Crystal record: Ti2VB6 (R-3m)

This crystal was built from TiB2 (P6/mmm) by replacing 33.3% of the Ti by V in an ordered pattern.

How was it computed?
Structure relaxed by PBEsol in the program Quantum ESPRESSO. Relaxed separately: the machine-learned potential PET-OMAD-S.

Computing times, on virtual CPUs of a shared Intel Xeon server
Method | k-points | One run
PBEsol (Quantum ESPRESSO) | 7×7×7 | 94 s on 1 CPU
LAK (VASP) | 7×7×7 | not given
PET-OMAD-S | n/a | under 1 s on 1 CPU
One run is the wall time to compute the 9-atom cell from scratch, at fixed geometry with those k-points, plus any analysis of its bands, orbitals and charges, which differs between methods.

The thermal expansion is from quasi-harmonic theory to first order, for the perfect crystal. Against 85 measured crystals, PBEsol's mean coefficient was typically 8% off in insulators and 12% in metals, mostly too low, and one time in ten a quarter off or more. The phonons were computed in supercells, with k-meshes of their own and a smearing of 0.3 eV. The learned potential's expansion is only a rough guide: typically 10% off PBEsol's, and at times a third or more. A metal's electrons add a small part, which the learned potential leaves out. The heat capacity is that of harmonic phonons and any free electrons at the static lattice, with the work of expansion. Against 97 measured crystals, PBEsol's heat capacity was typically 1.5% off, and one time in ten 5% or more.

Where are the atoms?
{"space_group": "R-3m (No. 166, hexagonal axes)", "abc_angstrom": [5.204, 5.204, 9.354], "angles": [90, 90, 120], "sites": [["B", "18g", 0, 0.334, 0.5], ["V", "3a", 0, 0, 0], ["Ti", "6c", 0, 0, 0.3334]]}

What does the calculation predict?
Method | Formation energy (eV/atom) | Volume per atom (Å³) | Mean linear thermal expansion coefficient at 300 K (10⁻⁶/K) | Heat capacity at constant pressure at 300 K (J/(K·mol of atoms))
PBEsol | −1.014 | 8.13 | 4.90 | 14.8
PET-OMAD-S | −1.018 | 8.12 | 5.14 | 14.8

It has no band gap in PBEsol, and the states at the Fermi level are mainly Ti d and V d.

What is known of its stability?
At 0 K, PBEsol finds no imaginary vibration at the zone centre. Its PBEsol energy of mixing from TiB2 and VB2 in the P6/mmm structure is +5 meV/atom.